Relaxed structures: CoPt

Films of CoPt with (10-10) faces were cut to different thicknesses. Each has the bulk's composition, and bare surfaces. The in-plane lattice was held at the bulk's, and all atoms relaxed.

CoPt (P-3m1), spin-polarized, relaxed in PBEsol:
{"group": "P-3m1", "cell": {"a": 2.661, "c": 8.54}, "sites": [["Co", "2d", "1/3", "2/3", 0.1078], ["Pt", "2d", "1/3", "2/3", 0.6448]]}

The (10-10) surface of CoPt (P-3m1), 4.6 Å film, spin-polarized, relaxed in PBEsol (doubtful: the cells may differ in a second way, such as a distortion that only some of them made, so their differences needn't come from the stated change):
8
Lattice="2.6605 0 0 0 8.5396 0 0 0 16.0721" pbc="T T F"
Pt 0 5.733 6.835
Pt 1.33 3.386 6.863
Co 1.33 7.867 7.016
Co 0 1.282 7.199
Co 0 7.257 8.873
Co 1.33 0.672 9.056
Pt 0 2.806 9.238
Pt 1.33 5.153 9.209

The (10-10) surface of CoPt (P-3m1), 6.9 Å film, spin-polarized, relaxed in PBEsol (doubtful: the cells may differ in a second way, such as a distortion that only some of them made, so their differences needn't come from the stated change):
12
Lattice="2.6605 0 0 0 8.5396 0 0 0 18.3762" pbc="T T F"
Pt 0 5.856 6.728
Co 1.33 8.031 6.713
Pt 1.33 3.439 6.962
Co 0 1.264 7.5
Co 0 7.673 8.695
Pt 1.33 5.485 9.08
Pt 0 3.055 9.297
Co 1.33 0.866 9.681
Co 1.33 7.276 10.876
Pt 0 5.101 11.415
Pt 1.33 2.684 11.649
Co 0 0.509 11.663

The (10-10) surface of CoPt (P-3m1), 9.2 Å film, spin-polarized, relaxed in PBEsol (doubtful: the cells may differ in a second way, such as a distortion that only some of them made, so their differences needn't come from the stated change):
16
Lattice="2.6605 0 0 0 8.5396 0 0 0 20.6803" pbc="T T F"
Pt 0 6.026 6.714
Co 1.33 8.199 6.751
Pt 1.33 3.612 7.005
Co 0 1.431 7.553
Co 0 7.868 8.731
Pt 1.33 5.687 9.057
Pt 0 3.228 9.322
Co 1.33 1.043 9.739
Co 1.33 7.496 10.941
Pt 0 5.311 11.359
Pt 1.33 2.853 11.623
Co 0 0.671 11.949
Co 0 7.109 13.127
Pt 1.33 4.928 13.676
Co 1.33 0.341 13.929
Pt 0 2.514 13.966
